Relaxed structures: Ca6MnN5

In Ca6MnN5, the spins of the Mn atoms were started parallel, alternating in sign from one plane of Mn to the next, or absent. Indices refer to the conventional cell of the ordered crystal (P63/mcm). The atoms, the lattice and the sizes of the moments relaxed in each state.

Ca6MnN5 (P63/mcm), spins ferromagnetic, relaxed in PBEsol (VASP):
{"group": "P6_3/mcm", "cell": {"a": 6.155, "c": 12.196}, "sites": [["Ca", "12k", 0, 0.3937, 0.6186], ["Mn", "2a", 0, 0, 0.25], ["N", "4d", "1/3", "2/3", 0], ["N", "6g", 0, 0.2863, 0.25]]}

Ca6MnN5 (started in P63/mcm), spins alternating (0001) planes, relaxed in PBEsol (VASP):
{"group": "P-62m", "cell": {"a": 6.156, "c": 12.197}, "sites": [["Ca", "6i", 0, 0.3939, 0.3685], ["Ca", "6i", 0, 0.6063, 0.1313], ["Mn", "1a", 0, 0, 0], ["Mn", "1b", 0, 0, 0.5], ["N", "3f", 0, 0.2864, 0], ["N", "3g", 0, 0.7138, 0.5], ["N", "4h", "1/3", "2/3", 0.2501]]}

Ca6MnN5 (P63/mcm), no spin, relaxed in PBEsol (VASP):
{"group": "P6_3/mcm", "cell": {"a": 6.15, "c": 12.174}, "sites": [["Ca", "12k", 0, 0.3906, 0.6181], ["Mn", "2a", 0, 0, 0.25], ["N", "4d", "1/3", "2/3", 0], ["N", "6g", 0, 0.2843, 0.25]]}
